Computed properties of Ta2NbPt (Fm-3m)

This crystal was derived from Ta2NbIr (Fm-3m) by replacing Ir by Pt.

r2SCAN: meta-GGA DFT (our DFT code), gave the structure
PBEsol: plane-wave DFT (our DFT code), relaxed for itself

Computing times, on virtual CPUs of a shared AMD EPYC server
Method | k-points | One run
r2SCAN (our DFT code) | 10×10×10 | 24 s on 1 CPU
PBEsol (our DFT code) | 10×10×10 | 20 s on 1 CPU
rMS-RPBEl (VASP) | 10×10×10 | not given
TPSS (VASP) | 10×10×10 | not given
HSE06 (our DFT code) | 8×8×8 | 24 s on 4 CPUs
PBEsol+DMFT (w2dynamics) | 16×16×16 | not given
One run is the wall time to compute the 4-atom cell from scratch, at fixed geometry with those k-points, plus any analysis of its bands, orbitals and charges, which differs between methods. DMFT's k-points and times are for primitive cells, which can have fewer atoms, and one run covers its bands and all the iterations of its loop.

The plasma energy is the unscreened one, from the bands' slopes on the Fermi surface, which was sampled on a fine grid of its own, and not on the k-mesh. It is not the plasmon's energy, which is shifted by transitions between bands. Among metals that have been measured, Drude fits to optical data mostly come within 10% of such values for simple and noble metals. They are up to about 40% lower for transition metals and their compounds, and lower still for strongly correlated ones. Spin-orbit coupling can matter with Pt and Ta: in tests on metals with 5d elements, it lowered the plasma energy by 5% typically and 17% at most. The resistivity is only the part that phonons cause in a perfect, ordered crystal, by the Boltzmann equation with harmonic phonons and no thermal expansion. In tests, half of 74 compounds measured 1.1 to 2 times r2SCAN's value, or 1.2 to 2.1 times PBEsol's, in part from their defects. A quarter measured more, carbides often several times as much, and a few about a third less than was computed. Spin-orbit coupling is left out, and can matter with Pt or Ta: in tests with Ta, W, Re, Ir and Pt, leaving it out put the resistivity 4 to 36% low. With a mean free path under about 3 nm a real metal's resistivity begins to saturate. That is left out, and may be why PBEsol puts titanium's and vanadium's about 25% high. Vanadium's is 60% high in r2SCAN, which makes its coupling too strong.

data_Ta2NbPt
_symmetry_space_group_name_H-M 'Fm-3m'
_symmetry_Int_Tables_number 225
_cell_length_a 6.482
_cell_length_b 6.482
_cell_length_c 6.482
_cell_angle_alpha 90
_cell_angle_beta 90
_cell_angle_gamma 90
loop_
_atom_site_label
_atom_site_fract_x
_atom_site_fract_y
_atom_site_fract_z
Nb1 0 0 0
Ta1 0.25 0.25 0.25
Pt1 0 0 0.5

Property | Method and value
Formation energy (eV/atom) | r2SCAN gives −0.302, PBEsol gives −0.286
Volume per atom (Å³) | r2SCAN gives 17.02, PBEsol gives 16.73
Resistivity from phonons at 300 K (mean over directions), in μΩ cm | r2SCAN gives 43.5, PBEsol gives 37.4
Drude plasma energy (mean over directions), in eV | r2SCAN gives 4.94, PBEsol gives 5.07

It has no band gap in r2SCAN. It has none in HSE06 either. Dynamical mean-field theory (PBEsol+DMFT in w2dynamics; U = 3 eV and J = 0.48 eV on Nb d) describes the paramagnet at 600 K. Such results depend on U and J. The paramagnet is a Fermi liquid. It has a mass enhancement of 1.0 and no large unscreened d moment.

At 0 K, r2SCAN finds no imaginary vibration in a supercell of 256 atoms.